Relaxed structures: Pd2Au2In3Sn

A uniaxial stress strained Pd2Au2In3Sn along [001]. Positive strain is tensile. Indices refer to the conventional cell of the ordered crystal (Amm2). The atoms and the rest of the lattice relaxed, so that the only stress is the imposed one.

Pd2Au2In3Sn (Amm2), relaxed in PBEsol (SIESTA):
{"group": "Amm2", "cell": {"a": 4.352, "b": 6.817, "c": 21.027}, "sites": [["Au", "2a", 0, 0, 0.792], ["Au", "2b", 0.5, 0, 0.7029], ["Au", "4d", 0, 0.2486, 0.0424], ["In", "2a", 0, 0, 0.4254], ["In", "2a", 0, 0, 0.9269], ["In", "2b", 0.5, 0, 0.0765], ["In", "2b", 0.5, 0, 0.5697], ["In", "4d", 0, 0.2383, 0.1767], ["Pd", "2a", 0, 0, 0.2924], ["Pd", "2b", 0.5, 0, 0.2089], ["Pd", "4e", 0.5, 0.2458, 0.9574], ["Sn", "4e", 0.5, 0.2398, 0.3262]]}

Pd2Au2In3Sn (Amm2), -1.2% uniaxial strain along [001], relaxed in LDA (VASP):
{"group": "Amm2", "cell": {"a": 4.278, "b": 6.863, "c": 20.549}, "sites": [["Au", "2a", 0, 0, 0.7932], ["Au", "2b", 0.5, 0, 0.7018], ["Au", "4d", 0, 0.2484, 0.0431], ["In", "2a", 0, 0, 0.4264], ["In", "2a", 0, 0, 0.9279], ["In", "2b", 0.5, 0, 0.0757], ["In", "2b", 0.5, 0, 0.5684], ["In", "4d", 0, 0.2369, 0.1775], ["Pd", "2a", 0, 0, 0.2933], ["Pd", "2b", 0.5, 0, 0.2086], ["Pd", "4e", 0.5, 0.2461, 0.9565], ["Sn", "4e", 0.5, 0.238, 0.3254]]}

Pd2Au2In3Sn (Amm2), -1.2% uniaxial strain along [001], relaxed in PBEsol (SIESTA):
{"group": "Amm2", "cell": {"a": 4.374, "b": 6.851, "c": 20.774}, "sites": [["Au", "2a", 0, 0, 0.7922], ["Au", "2b", 0.5, 0, 0.7031], ["Au", "4d", 0, 0.2491, 0.0425], ["In", "2a", 0, 0, 0.4258], ["In", "2a", 0, 0, 0.9272], ["In", "2b", 0.5, 0, 0.0758], ["In", "2b", 0.5, 0, 0.5692], ["In", "4d", 0, 0.2381, 0.1771], ["Pd", "2a", 0, 0, 0.2924], ["Pd", "2b", 0.5, 0, 0.209], ["Pd", "4e", 0.5, 0.2447, 0.9574], ["Sn", "4e", 0.5, 0.2396, 0.3256]]}

Pd2Au2In3Sn (Amm2), +1.2% uniaxial strain along [001], relaxed in LDA (VASP):
{"group": "Amm2", "cell": {"a": 4.219, "b": 6.824, "c": 21.048}, "sites": [["Au", "2a", 0, 0, 0.7932], ["Au", "2b", 0.5, 0, 0.7009], ["Au", "4d", 0, 0.2467, 0.0428], ["In", "2a", 0, 0, 0.4254], ["In", "2a", 0, 0, 0.9275], ["In", "2b", 0.5, 0, 0.0777], ["In", "2b", 0.5, 0, 0.5689], ["In", "4d", 0, 0.2375, 0.1766], ["Pd", "2a", 0, 0, 0.2933], ["Pd", "2b", 0.5, 0, 0.2085], ["Pd", "4e", 0.5, 0.2489, 0.9562], ["Sn", "4e", 0.5, 0.2387, 0.3267]]}

Pd2Au2In3Sn (Amm2), +1.2% uniaxial strain along [001], relaxed in PBEsol (SIESTA):
{"group": "Amm2", "cell": {"a": 4.33, "b": 6.788, "c": 21.279}, "sites": [["Au", "2a", 0, 0, 0.7918], ["Au", "2b", 0.5, 0, 0.7026], ["Au", "4d", 0, 0.2475, 0.0423], ["In", "2a", 0, 0, 0.4251], ["In", "2a", 0, 0, 0.9266], ["In", "2b", 0.5, 0, 0.0774], ["In", "2b", 0.5, 0, 0.57], ["In", "4d", 0, 0.2383, 0.1763], ["Pd", "2a", 0, 0, 0.2923], ["Pd", "2b", 0.5, 0, 0.2089], ["Pd", "4e", 0.5, 0.2469, 0.9573], ["Sn", "4e", 0.5, 0.2401, 0.3268]]}

Pd2Au2In3Sn (Amm2), +2.4% uniaxial strain along [001], relaxed in LDA (VASP):
{"group": "Amm2", "cell": {"a": 4.199, "b": 6.792, "c": 21.298}, "sites": [["Au", "2a", 0, 0, 0.7929], ["Au", "2b", 0.5, 0, 0.7005], ["Au", "4d", 0, 0.2456, 0.0425], ["In", "2a", 0, 0, 0.425], ["In", "2a", 0, 0, 0.9272], ["In", "2b", 0.5, 0, 0.0788], ["In", "2b", 0.5, 0, 0.5691], ["In", "4d", 0, 0.2376, 0.1762], ["Pd", "2a", 0, 0, 0.2933], ["Pd", "2b", 0.5, 0, 0.2086], ["Pd", "4e", 0.5, 0.2498, 0.9561], ["Sn", "4e", 0.5, 0.2391, 0.3275]]}

Pd2Au2In3Sn (Amm2), +2.4% uniaxial strain along [001], relaxed in PBEsol (SIESTA):
{"group": "Amm2", "cell": {"a": 4.306, "b": 6.769, "c": 21.531}, "sites": [["Au", "2a", 0, 0, 0.7917], ["Au", "2b", 0.5, 0, 0.7022], ["Au", "4d", 0, 0.2467, 0.0421], ["In", "2a", 0, 0, 0.4249], ["In", "2a", 0, 0, 0.9264], ["In", "2b", 0.5, 0, 0.0783], ["In", "2b", 0.5, 0, 0.5703], ["In", "4d", 0, 0.2384, 0.1759], ["Pd", "2a", 0, 0, 0.2923], ["Pd", "2b", 0.5, 0, 0.2089], ["Pd", "4e", 0.5, 0.2477, 0.9572], ["Sn", "4e", 0.5, 0.2403, 0.3274]]}

Pd2Au2In3Sn (Amm2), +2.4% uniaxial strain along [001], other dimensions held, relaxed in LDA (VASP):
{"group": "Amm2", "cell": {"a": 4.246, "b": 6.847, "c": 21.298}, "sites": [["Au", "2a", 0, 0, 0.7931], ["Au", "2b", 0.5, 0, 0.7004], ["Au", "4d", 0, 0.2461, 0.0427], ["In", "2a", 0, 0, 0.4253], ["In", "2a", 0, 0, 0.9277], ["In", "2b", 0.5, 0, 0.0781], ["In", "2b", 0.5, 0, 0.5685], ["In", "4d", 0, 0.2374, 0.1768], ["Pd", "2a", 0, 0, 0.2932], ["Pd", "2b", 0.5, 0, 0.2085], ["Pd", "4e", 0.5, 0.2493, 0.9562], ["Sn", "4e", 0.5, 0.2386, 0.3269]]}

Pd2Au2In3Sn (Amm2), +2.4% uniaxial strain along [001], other dimensions held, relaxed in PBEsol (SIESTA):
{"group": "Amm2", "cell": {"a": 4.352, "b": 6.817, "c": 21.531}, "sites": [["Au", "2a", 0, 0, 0.7917], ["Au", "2b", 0.5, 0, 0.7023], ["Au", "4d", 0, 0.2469, 0.0423], ["In", "2a", 0, 0, 0.4251], ["In", "2a", 0, 0, 0.9267], ["In", "2b", 0.5, 0, 0.0776], ["In", "2b", 0.5, 0, 0.5698], ["In", "4d", 0, 0.2383, 0.1764], ["Pd", "2a", 0, 0, 0.2923], ["Pd", "2b", 0.5, 0, 0.2089], ["Pd", "4e", 0.5, 0.2477, 0.9572], ["Sn", "4e", 0.5, 0.2401, 0.3269]]}
